Relaxed structures: K4RhO5

In K4RhO5, one Rh atom in 4 was replaced by Fe or Pd. All runs used one cell of 40 atoms, in which the atoms and the lattice relaxed.

K4RhO5 (I4), spin-polarized, relaxed in HSE06:
{"group": "I4", "cell": {"a": 8.095, "c": 5.423}, "sites": [["K", "8c", 0.1062, 0.2947, 0.9998], ["O", "2a", 0, 0, 0.1166], ["O", "8c", 0.0682, 0.2206, 0.5047], ["Rh", "2a", 0, 0, 0.4524]]}

K4RhO5 (I4), spin-polarized, relaxed in PBEsol:
{"group": "I4", "cell": {"a": 8.027, "c": 5.335}, "sites": [["K", "8c", 0.1042, 0.2961, 0.001], ["O", "2a", 0, 0, 0.1093], ["O", "8c", 0.0709, 0.2247, 0.5052], ["Rh", "2a", 0, 0, 0.4527]]}

K4RhO5 (I4), spin-polarized, relaxed in r2SCAN:
{"group": "I4", "cell": {"a": 8.023, "c": 5.378}, "sites": [["K", "8c", 0.0992, 0.2981, 0.0001], ["O", "2a", 0, 0, 0.1123], ["O", "8c", 0.0728, 0.2243, 0.5053], ["Rh", "2a", 0, 0, 0.4533]]}

K4RhO5 (I4), spin-polarized, relaxed in r2SCAN+rVV10:
{"group": "I4", "cell": {"a": 7.927, "c": 5.333}, "sites": [["K", "8c", 0.0932, 0.3008, 0], ["O", "2a", 0, 0, 0.1105], ["O", "8c", 0.076, 0.2262, 0.5056], ["Rh", "2a", 0, 0, 0.4541]]}

K4RhO5 (I4), spin-polarized, relaxed in HSE12:
{"group": "I4", "cell": {"a": 8.087, "c": 5.407}, "sites": [["K", "8c", 0.1069, 0.2944, 0.9996], ["O", "2a", 0, 0, 0.1164], ["O", "8c", 0.0679, 0.2199, 0.5049], ["Rh", "2a", 0, 0, 0.4524]]}

Fe substituting for Rh in K4RhO5 (I4), 1 in 4, spin-polarized, relaxed in HSE06:
{"group": "I4", "cell": {"a": 11.44, "c": 10.841}, "sites": [["Fe", "2a", 0, 0, 0.2778], ["K", "8c", 0.0927, 0.1987, 0.0033], ["K", "8c", 0.0928, 0.7011, 0.7507], ["K", "8c", 0.0929, 0.1987, 0.4976], ["K", "8c", 0.0968, 0.6989, 0.2508], ["O", "2a", 0, 0, 0.4353], ["O", "2a", 0, 0, 0.9395], ["O", "4b", 0, 0.5, 0.1925], ["O", "8c", 0.0717, 0.1367, 0.2472], ["O", "8c", 0.0766, 0.1445, 0.7462], ["O", "8c", 0.0769, 0.6442, 0.9982], ["O", "8c", 0.0771, 0.6441, 0.4978], ["Rh", "2a", 0, 0, 0.7721], ["Rh", "4b", 0, 0.5, 0.0243]]}

Fe substituting for Rh in K4RhO5 (I4), 1 in 4, spin-polarized, relaxed in PBEsol:
{"group": "I4", "cell": {"a": 11.321, "c": 10.679}, "sites": [["Fe", "2a", 0, 0, 0.2787], ["K", "8c", 0.0948, 0.7007, 0.7501], ["K", "8c", 0.0953, 0.1978, 0.4976], ["K", "8c", 0.0954, 0.1981, 0.0022], ["K", "8c", 0.0986, 0.6988, 0.25], ["O", "2a", 0, 0, 0.439], ["O", "2a", 0, 0, 0.9425], ["O", "4b", 0, 0.5, 0.1958], ["O", "8c", 0.0722, 0.1393, 0.2469], ["O", "8c", 0.0775, 0.1482, 0.7463], ["O", "8c", 0.0775, 0.648, 0.9983], ["O", "8c", 0.0776, 0.6478, 0.4973], ["Rh", "2a", 0, 0, 0.7716], ["Rh", "4b", 0, 0.5, 0.024]]}

Fe substituting for Rh in K4RhO5 (I4), 1 in 4, spin-polarized, relaxed in r2SCAN:
{"group": "I4", "cell": {"a": 11.306, "c": 10.767}, "sites": [["Fe", "2a", 0, 0, 0.2781], ["K", "8c", 0.0989, 0.6989, 0.7506], ["K", "8c", 0.0992, 0.1963, 0.4981], ["K", "8c", 0.0992, 0.1964, 0.0027], ["K", "8c", 0.1022, 0.6974, 0.2505], ["O", "2a", 0, 0, 0.4368], ["O", "2a", 0, 0, 0.9409], ["O", "4b", 0, 0.5, 0.1944], ["O", "8c", 0.0712, 0.1403, 0.2468], ["O", "8c", 0.0762, 0.1492, 0.7461], ["O", "8c", 0.0765, 0.649, 0.9984], ["O", "8c", 0.0765, 0.6487, 0.4973], ["Rh", "2a", 0, 0, 0.7713], ["Rh", "4b", 0, 0.5, 0.0239]]}

Fe substituting for Rh in K4RhO5 (I4), 1 in 4, spin-polarized, relaxed in r2SCAN+rVV10:
{"group": "I4", "cell": {"a": 11.179, "c": 10.679}, "sites": [["Fe", "2a", 0, 0, 0.2777], ["K", "8c", 0.1032, 0.6974, 0.7507], ["K", "8c", 0.1033, 0.195, 0.0026], ["K", "8c", 0.1033, 0.1949, 0.4983], ["K", "8c", 0.106, 0.6961, 0.2505], ["O", "2a", 0, 0, 0.4376], ["O", "2a", 0, 0, 0.9417], ["O", "4b", 0, 0.5, 0.1952], ["O", "8c", 0.0707, 0.1425, 0.2466], ["O", "8c", 0.0755, 0.1516, 0.746], ["O", "8c", 0.0758, 0.6513, 0.9981], ["O", "8c", 0.0759, 0.651, 0.4973], ["Rh", "2a", 0, 0, 0.7709], ["Rh", "4b", 0, 0.5, 0.0234]]}

Fe substituting for Rh in K4RhO5 (I4), 1 in 4, spin-polarized, relaxed in HSE12:
{"group": "I4", "cell": {"a": 11.415, "c": 10.805}, "sites": [["Fe", "2a", 0, 0, 0.2772], ["K", "8c", 0.0927, 0.1987, 0.0033], ["K", "8c", 0.0929, 0.7012, 0.7506], ["K", "8c", 0.093, 0.199, 0.4976], ["K", "8c", 0.0969, 0.6988, 0.2509], ["O", "2a", 0, 0, 0.4358], ["O", "2a", 0, 0, 0.9396], ["O", "4b", 0, 0.5, 0.1925], ["O", "8c", 0.0717, 0.1365, 0.2473], ["O", "8c", 0.0764, 0.1442, 0.7463], ["O", "8c", 0.0767, 0.6438, 0.9982], ["O", "8c", 0.0769, 0.6437, 0.4978], ["Rh", "2a", 0, 0, 0.7721], ["Rh", "4b", 0, 0.5, 0.0242]]}

Pd substituting for Rh in K4RhO5 (I4), 1 in 4, spin-polarized, relaxed in HSE06:
{"group": "I4", "cell": {"a": 11.483, "c": 10.849}, "sites": [["K", "8c", 0.0924, 0.2007, 0.0006], ["K", "8c", 0.0933, 0.2011, 0.5], ["K", "8c", 0.0939, 0.7007, 0.7496], ["K", "8c", 0.0956, 0.6986, 0.2505], ["O", "2a", 0, 0, 0.447], ["O", "2a", 0, 0, 0.9411], ["O", "4b", 0, 0.5, 0.1915], ["O", "8c", 0.076, 0.1441, 0.7472], ["O", "8c", 0.0762, 0.6436, 0.9963], ["O", "8c", 0.0765, 0.644, 0.498], ["O", "8c", 0.0769, 0.1471, 0.2472], ["Pd", "2a", 0, 0, 0.2767], ["Rh", "2a", 0, 0, 0.7732], ["Rh", "4b", 0, 0.5, 0.0236]]}

Pd substituting for Rh in K4RhO5 (I4), 1 in 4, spin-polarized, relaxed in PBEsol:
{"group": "I4", "cell": {"a": 11.376, "c": 10.653}, "sites": [["K", "8c", 0.0941, 0.1999, 0.0009], ["K", "8c", 0.0952, 0.201, 0.4981], ["K", "8c", 0.0963, 0.7003, 0.7489], ["K", "8c", 0.0983, 0.6982, 0.2499], ["O", "2a", 0, 0, 0.451], ["O", "2a", 0, 0, 0.9441], ["O", "4b", 0, 0.5, 0.1955], ["O", "8c", 0.0766, 0.1476, 0.7464], ["O", "8c", 0.077, 0.1502, 0.2473], ["O", "8c", 0.077, 0.6471, 0.9966], ["O", "8c", 0.0773, 0.6471, 0.4978], ["Pd", "2a", 0, 0, 0.277], ["Rh", "2a", 0, 0, 0.7723], ["Rh", "4b", 0, 0.5, 0.0236]]}

Pd substituting for Rh in K4RhO5 (I4), 1 in 4, spin-polarized, relaxed in r2SCAN:
{"group": "I4", "cell": {"a": 11.364, "c": 10.744}, "sites": [["K", "8c", 0.098, 0.1984, 0.0008], ["K", "8c", 0.0993, 0.1993, 0.4991], ["K", "8c", 0.0999, 0.6987, 0.7493], ["K", "8c", 0.1018, 0.6963, 0.2504], ["O", "2a", 0, 0, 0.4493], ["O", "2a", 0, 0, 0.9427], ["O", "4b", 0, 0.5, 0.1939], ["O", "8c", 0.0755, 0.1486, 0.7464], ["O", "8c", 0.076, 0.6481, 0.997], ["O", "8c", 0.0761, 0.1513, 0.2472], ["O", "8c", 0.0761, 0.648, 0.4974], ["Pd", "2a", 0, 0, 0.2765], ["Rh", "2a", 0, 0, 0.7721], ["Rh", "4b", 0, 0.5, 0.0233]]}

Pd substituting for Rh in K4RhO5 (I4), 1 in 4, spin-polarized, relaxed in r2SCAN+rVV10:
{"group": "I4", "cell": {"a": 11.232, "c": 10.652}, "sites": [["K", "8c", 0.1024, 0.1969, 0.0008], ["K", "8c", 0.1037, 0.1978, 0.4992], ["K", "8c", 0.1038, 0.6972, 0.7494], ["K", "8c", 0.106, 0.6948, 0.2504], ["O", "2a", 0, 0, 0.4505], ["O", "2a", 0, 0, 0.9436], ["O", "4b", 0, 0.5, 0.1947], ["O", "8c", 0.075, 0.1509, 0.7463], ["O", "8c", 0.0752, 0.6506, 0.9965], ["O", "8c", 0.0753, 0.1536, 0.2472], ["O", "8c", 0.0754, 0.6506, 0.4974], ["Pd", "2a", 0, 0, 0.2763], ["Rh", "2a", 0, 0, 0.7716], ["Rh", "4b", 0, 0.5, 0.0227]]}

Pd substituting for Rh in K4RhO5 (I4), 1 in 4, spin-polarized, relaxed in HSE12:
{"group": "I4", "cell": {"a": 11.458, "c": 10.818}, "sites": [["K", "8c", 0.0922, 0.2007, 0.0005], ["K", "8c", 0.0932, 0.2012, 0.5002], ["K", "8c", 0.0937, 0.7008, 0.7495], ["K", "8c", 0.0956, 0.6986, 0.2505], ["O", "2a", 0, 0, 0.447], ["O", "2a", 0, 0, 0.941], ["O", "4b", 0, 0.5, 0.1915], ["O", "8c", 0.0759, 0.1438, 0.7472], ["O", "8c", 0.0762, 0.6433, 0.9967], ["O", "8c", 0.0763, 0.6435, 0.4977], ["O", "8c", 0.0767, 0.1466, 0.2472], ["Pd", "2a", 0, 0, 0.2767], ["Rh", "2a", 0, 0, 0.7732], ["Rh", "4b", 0, 0.5, 0.0235]]}
